Relaxed structures: LaAlO3

A uniaxial stress strained LaAlO3 along [0001]. Positive strain is tensile. The atoms and the rest of the lattice relaxed, so that the only stress is the imposed one.

LaAlO3 (R-3c), +1% uniaxial strain along [0001], relaxed in PBEsol (VASP):
{"group": "R-3c", "cell": {"a": 5.342, "c": 13.176}, "sites": [["Al", "6b", 0, 0, 0], ["La", "6a", 0, 0, 0.25], ["O", "18e", 0, 0.4643, 0.25]]}

LaAlO3 (R-3c), +2% uniaxial strain along [0001], relaxed in PBEsol (VASP):
{"group": "R-3c", "cell": {"a": 5.332, "c": 13.306}, "sites": [["Al", "6b", 0, 0, 0], ["La", "6a", 0, 0, 0.25], ["O", "18e", 0, 0.4647, 0.75]]}

LaAlO3 (R-3c), +3% uniaxial strain along [0001], relaxed in PBEsol (VASP):
{"group": "R-3c", "cell": {"a": 5.323, "c": 13.437}, "sites": [["Al", "6b", 0, 0, 0], ["La", "6a", 0, 0, 0.25], ["O", "18e", 0, 0.4651, 0.25]]}

LaAlO3 (R-3c), +3% uniaxial strain along [0001], other dimensions held, relaxed in PBEsol (VASP):
{"group": "R-3c", "cell": {"a": 5.353, "c": 13.437}, "sites": [["Al", "6b", 0, 0, 0], ["La", "6a", 0, 0, 0.25], ["O", "18e", 0, 0.4626, 0.25]]}
